Bi2Ga2Al2Se9 (Pbam)

This crystal was derived from Bi2Ga2Al2O9 (Pbam) by replacing O by Se.

Method
Structure relaxed by PBEsol in the program VASP. Also run on that structure: the hybrid HSE06@PBE (GPAW) and mBJ (VASP). Relaxed separately: the machine-learned potential MACE-MPA-0.

Computing times, on virtual CPUs of a shared server
Method | k-points | One run
PBEsol (VASP) | 2×2×3 | not given
mBJ (VASP) | 2×2×3 | not given
HSE06@PBE (GPAW) | 1×1×2 | 62 s on 16 CPUs
MACE-MPA-0 | n/a | under 1 s on 1 CPU
One run is the wall time to compute the 30-atom cell from scratch, at fixed geometry with those k-points, plus any analysis of its bands, orbitals and charges, which differs between methods.

A machine-learned potential finds that this structure, once disturbed, distorts and gains at least 34 meV per atom. Spin-orbit coupling is left out of the properties listed below, though the crystal holds Bi. In PBEsol, the valence edge lies off the points of symmetry and was only roughly located, which at times puts the hole mass 10% or more off.

Properties
Property | Method and value
Band gap (eV) | PBEsol gives 0.45, HSE06@PBE gives 1.33, mBJ gives 1.07
Formation energy (eV/atom) | PBEsol gives −0.452, MACE-MPA-0 gives −0.483
Volume per atom (Å³) | PBEsol gives 26.81, MACE-MPA-0 gives 28.55
Bulk modulus (GPa) | MACE-MPA-0 gives 26
Harmonic-mean electron mass (m_e) | PBEsol gives 0.140, mBJ gives 0.198
Harmonic-mean hole mass (m_e) | PBEsol gives 1.54, mBJ gives 2.25

In PBEsol the gap is nearly direct; the valence edge is mainly Se p.

Stability
At 0 K, MACE-MPA-0 finds it unstable, with imaginary vibration at the zone centre (down to 98i cm⁻¹).

Structure
The crystal is orthorhombic, Pbam (No. 55), with a = 9.852 Å, b = 10.965 Å, c = 7.445 Å. Its sites are Se 4h (0.331, 0.0538, 1/2), 8i (0.113, 0.2868, 0.271), 4g (0.380, 0.1052, 0), 2a (0, 0, 0); Al 4f (0, 1/2, 0.254); Ga 4g (0.149, 0.1676, 0); Bi 4h (0.339, 0.3006, 1/2). Al has 6 Se at 2.51 to 2.59 Å; Ga has 4 Se at 2.35 to 2.43 Å; Bi has 6 Se at 2.71 to 3.34 Å.